Relaxed structures: TaTe2

In TaTe2, one Te atom in 18 (site 2 of 3) was replaced by P, As or I. All runs used one cell of 27 atoms, in which the atoms and the lattice relaxed.

P substituting for Te (site 2 of 3) in TaTe2 (C2/m), 1 in 18, relaxed in r2SCAN+D3(BJ) (doubtful: the cells may differ in a second way, such as a distortion that only some of them made, so their differences needn't come from the stated change):
27
Lattice="7.5448 -5.4369 -0.0156 -7.5448 -5.4369 0.0156 3.4257 0 -8.764" pbc="T T T"
Ta -4.108 -5.437 -8.725
Te 5.454 -5.437 -8.704
Te 5.712 -9.136 -8.639
Te 5.712 -1.738 -8.639
Ta 4.548 -9.218 -6.215
Ta 4.589 -5.437 -6.226
Ta 4.548 -1.656 -6.215
Te 2.562 -7.288 -6.094
Te 9.912 -5.437 -6.1
Te 2.562 -3.585 -6.094
Te 6.561 -7.314 -5.473
Te 6.561 -3.56 -5.473
P -1.528 -5.437 -5.092
Te -3.129 -7.248 -3.294
Te 4.389 -5.437 -3.335
Te -3.129 -3.626 -3.294
Te 0.96 -7.288 -2.742
Te 8.489 -5.437 -2.739
Te 0.96 -3.586 -2.742
Ta -1.109 -9.089 -2.553
Ta -1.037 -5.437 -2.589
Ta -1.109 -1.785 -2.553
Te -2.229 -9.1 -0.119
Te -1.927 -5.437 -0.116
Te -2.229 -1.774 -0.119
Ta 0.047 -7.575 -0.033
Ta 0.047 -3.299 -0.033

P substituting for Te (site 2 of 3) in TaTe2 (C2/m), 1 in 18, relaxed in rVV10 (doubtful: the cells may differ in a second way, such as a distortion that only some of them made, so their differences needn't come from the stated change):
27
Lattice="7.6365 -5.5147 -0.0215 -7.6365 -5.5147 0.0215 3.474 0 -8.8886" pbc="T T T"
Te 5.807 -9.268 -8.767
Ta -4.151 -5.515 -8.848
Te 5.527 -5.515 -8.838
Te 5.807 -1.762 -8.767
Ta 4.611 -9.359 -6.31
Ta 4.647 -5.515 -6.325
Ta 4.611 -1.67 -6.31
Te 2.589 -7.395 -6.174
Te 10.025 -5.515 -6.184
Te 2.589 -3.634 -6.174
Te 6.652 -7.417 -5.553
Te 6.652 -3.613 -5.553
P -1.522 -5.515 -5.18
Te 4.43 -5.515 -3.378
Te -3.181 -7.358 -3.329
Te -3.181 -3.671 -3.329
Te 0.982 -7.395 -2.791
Te 8.614 -5.515 -2.789
Te 0.982 -3.635 -2.791
Ta -1.118 -9.23 -2.574
Ta -1.049 -5.515 -2.63
Ta -1.118 -1.799 -2.574
Te -2.276 -9.233 -0.109
Te -1.951 -5.515 -0.115
Te -2.276 -1.796 -0.109
Ta 0.048 -7.7 -0.034
Ta 0.048 -3.329 -0.034

P substituting for Te (site 2 of 3) in TaTe2 (C2/m), 1 in 18, relaxed in HSE06+D3(BJ) (doubtful: the cells may differ in a second way, such as a distortion that only some of them made, so their differences needn't come from the stated change):
27
Lattice="7.187 -5.3195 0.093 -7.187 -5.3195 -0.093 3.1377 0 -8.4762" pbc="T T T"
Ta -4.043 -5.319 -8.555
Te 5.406 -8.939 -8.373
Te 5.17 -5.319 -8.447
Te 5.406 -1.7 -8.373
Ta 4.231 -8.997 -5.986
Ta 4.233 -5.319 -6.022
Ta 4.231 -1.642 -5.986
Te 2.22 -7.131 -5.846
Te 2.22 -3.508 -5.846
Te 9.262 -5.319 -5.748
Te 6.224 -7.14 -5.251
Te 6.224 -3.499 -5.251
P -1.447 -5.319 -5.002
Te -3.081 -7.082 -3.231
Te 4.073 -5.319 -3.176
Te -3.081 -3.556 -3.231
Te 0.994 -7.134 -2.689
Te 0.994 -3.504 -2.689
Te 8.159 -5.319 -2.582
Ta -1.078 -8.89 -2.494
Ta -0.995 -5.319 -2.504
Ta -1.078 -1.749 -2.494
Te -2.215 -8.901 -0.099
Te -1.933 -5.319 -0.071
Te -2.215 -1.737 -0.099
Ta 0.049 -7.387 -0.026
Ta 0.049 -3.252 -0.026

As substituting for Te (site 2 of 3) in TaTe2 (C2/m), 1 in 18, relaxed in r2SCAN+D3(BJ) (doubtful: the cells may differ in a second way, such as a distortion that only some of them made, so their differences needn't come from the stated change):
27
Lattice="7.536 -5.44 0.0093 -7.536 -5.44 -0.0093 3.3917 0 -8.7622" pbc="T T T"
Te 5.664 -9.143 -8.651
Te 5.406 -5.44 -8.689
Ta 10.923 -5.44 -8.748
Te 5.664 -1.737 -8.651
Ta 4.508 -9.167 -6.234
Ta 4.544 -5.44 -6.211
Ta 4.508 -1.713 -6.234
Te 2.506 -7.283 -6.078
Te -5.16 -5.44 -6.084
Te 2.506 -3.597 -6.078
Te 6.534 -7.299 -5.459
Te 6.534 -3.581 -5.459
As -1.402 -5.44 -5.177
Te -3.104 -7.238 -3.326
Te 4.367 -5.44 -3.312
Te -3.104 -3.642 -3.326
Te 0.951 -7.302 -2.726
Te 8.478 -5.44 -2.72
Te 0.951 -3.578 -2.726
Ta -1.122 -9.107 -2.55
Ta -1.122 -1.773 -2.55
Ta -1.029 -5.44 -2.543
Te -2.244 -9.109 -0.117
Te -1.949 -5.44 -0.089
Te -2.244 -1.771 -0.117
Ta 0.031 -7.578 -0.023
Ta 0.031 -3.302 -0.023

As substituting for Te (site 2 of 3) in TaTe2 (C2/m), 1 in 18, relaxed in rVV10 (doubtful: the cells may differ in a second way, such as a distortion that only some of them made, so their differences needn't come from the stated change):
27
Lattice="7.6261 -5.5144 0.0034 -7.6261 -5.5144 -0.0034 3.4393 0 -8.8945" pbc="T T T"
Ta 3.437 0 -8.891
Te 5.76 -9.268 -8.787
Te 5.475 -5.514 -8.825
Te 5.76 -1.761 -8.787
Ta 4.567 -9.301 -6.339
Ta 4.598 -5.514 -6.311
Ta 4.567 -1.728 -6.339
Te 2.528 -7.387 -6.165
Te -5.232 -5.514 -6.165
Te 2.528 -3.642 -6.165
Te 6.624 -7.398 -5.544
Te 6.624 -3.631 -5.544
As -1.38 -5.514 -5.272
Te -3.151 -7.341 -3.369
Te 4.405 -5.514 -3.359
Te -3.151 -3.688 -3.369
Te 0.976 -7.405 -2.773
Te 8.603 -5.514 -2.77
Te 0.976 -3.624 -2.773
Ta -1.13 -9.241 -2.574
Ta -1.037 -5.514 -2.576
Ta -1.13 -1.788 -2.574
Te -2.292 -9.237 -0.112
Te -1.979 -5.514 -0.086
Te -2.292 -1.792 -0.112
Ta 0.028 -7.698 -0.024
Ta 0.028 -3.331 -0.024

As substituting for Te (site 2 of 3) in TaTe2 (C2/m), 1 in 18, relaxed in HSE06+D3(BJ) (doubtful: the cells may differ in a second way, such as a distortion that only some of them made, so their differences needn't come from the stated change):
27
Lattice="7.1724 -5.3218 0.1104 -7.1724 -5.3218 -0.1104 3.1101 0 -8.4852" pbc="T T T"
Te 5.365 -8.941 -8.392
Te 5.129 -5.322 -8.442
Ta 10.278 -5.322 -8.371
Te 5.365 -1.703 -8.392
Ta 4.194 -8.952 -6.011
Ta 4.192 -5.322 -6.015
Ta 4.194 -1.692 -6.011
Te 2.169 -7.125 -5.843
Te 2.169 -3.519 -5.843
Te 9.254 -5.322 -5.729
Te 6.198 -7.126 -5.243
Te 6.198 -3.518 -5.243
As -1.3 -5.322 -5.098
Te -3.058 -7.075 -3.265
Te -3.058 -3.568 -3.265
Te 4.048 -5.322 -3.162
Te 0.984 -7.146 -2.675
Te 0.984 -3.498 -2.675
Te 8.147 -5.322 -2.564
Ta -1.087 -8.907 -2.493
Ta -0.99 -5.322 -2.468
Ta -1.087 -1.736 -2.493
Te -2.226 -8.909 -0.099
Te -1.955 -5.322 -0.053
Te -2.226 -1.735 -0.099
Ta 0.033 -7.386 -0.015
Ta 0.033 -3.258 -0.015

I substituting for Te (site 2 of 3) in TaTe2 (C2/m), 1 in 18, relaxed in r2SCAN+D3(BJ) (doubtful: the cells may differ in a second way, such as a distortion that only some of them made, so their differences needn't come from the stated change):
27
Lattice="7.5617 -5.5008 -0.0469 -7.5617 -5.5008 0.0469 3.4712 0 -8.7969" pbc="T T T"
Ta 3.495 -7.068 -8.767
Ta 3.495 -3.934 -8.767
Te 5.563 -9.106 -8.683
Ta -4.087 -5.501 -8.744
Te 5.799 -5.501 -8.731
Te 5.563 -1.895 -8.683
Ta 4.625 -5.501 -6.312
Ta 4.554 -8.956 -6.232
Ta 4.554 -2.045 -6.232
Te 2.481 -7.262 -6.098
Te 2.481 -3.74 -6.098
Te -4.88 -5.501 -6.036
Te 6.669 -7.299 -5.53
I -1.006 -5.501 -5.49
Te 6.669 -3.703 -5.53
Te 4.461 -5.501 -3.373
Te -3.189 -7.364 -3.271
Te -3.189 -3.637 -3.271
Te 0.912 -7.294 -2.69
Te 8.47 -5.501 -2.741
Te 0.912 -3.707 -2.69
Ta -1.106 -9.141 -2.567
Ta -1.106 -1.86 -2.567
Ta -1.181 -5.501 -2.509
Te -2.076 -9.126 -0.101
Te -2.298 -5.501 -0.091
Te -2.076 -1.876 -0.101

I substituting for Te (site 2 of 3) in TaTe2 (C2/m), 1 in 18, relaxed in rVV10 (doubtful: the cells may differ in a second way, such as a distortion that only some of them made, so their differences needn't come from the stated change):
27
Lattice="7.6392 -5.5764 -0.0324 -7.6392 -5.5764 0.0324 3.4892 0 -8.9082" pbc="T T T"
Ta 3.51 -7.164 -8.876
Ta -4.149 -5.576 -8.875
Ta 3.51 -3.989 -8.876
Te 5.617 -9.23 -8.798
Te 5.858 -5.576 -8.849
Te 5.617 -1.923 -8.798
Ta 4.654 -5.576 -6.395
Ta 4.587 -9.049 -6.313
Ta 4.587 -2.104 -6.313
Te 2.465 -7.357 -6.164
Te 2.465 -3.796 -6.164
Te -4.937 -5.576 -6.12
Te 6.749 -7.395 -5.6
I -1.029 -5.576 -5.575
Te 6.749 -3.758 -5.6
Te 4.492 -5.576 -3.401
Te -3.242 -7.468 -3.313
Te -3.242 -3.685 -3.313
Te 8.57 -5.576 -2.775
Te 0.934 -7.393 -2.735
Te 0.934 -3.76 -2.735
Ta -1.118 -9.263 -2.596
Ta -1.118 -1.89 -2.596
Ta -1.195 -5.576 -2.536
Te -2.112 -9.251 -0.094
Te -2.347 -5.576 -0.087
Te -2.112 -1.901 -0.094

I substituting for Te (site 2 of 3) in TaTe2 (C2/m), 1 in 18, relaxed in HSE06+D3(BJ) (doubtful: the cells may differ in a second way, such as a distortion that only some of them made, so their differences needn't come from the stated change):
27
Lattice="7.1807 -5.3729 0.0639 -7.1807 -5.3729 -0.0639 3.1692 0 -8.5071" pbc="T T T"
Ta -3.997 -5.373 -8.56
Ta 3.183 -6.963 -8.494
Ta 3.183 -3.783 -8.494
Te 5.274 -8.903 -8.418
Te 5.45 -5.373 -8.441
Te 5.274 -1.843 -8.418
Ta 4.281 -5.373 -6.06
Ta 4.203 -8.794 -6.019
Ta 4.203 -1.951 -6.019
Te 2.15 -7.102 -5.864
Te -4.895 -5.373 -5.903
Te 2.15 -3.644 -5.864
I -1.006 -5.373 -5.364
Te 6.298 -7.138 -5.282
Te 6.298 -3.608 -5.282
Te -3.131 -7.199 -3.22
Te 4.137 -5.373 -3.188
Te -3.131 -3.546 -3.22
Te 0.968 -7.123 -2.648
Te 8.151 -5.373 -2.587
Te 0.968 -3.623 -2.648
Ta -1.045 -8.929 -2.487
Ta -1.132 -5.373 -2.469
Ta -1.045 -1.817 -2.487
Te -2.085 -8.926 -0.076
Te -2.263 -5.373 -0.087
Te -2.085 -1.82 -0.076
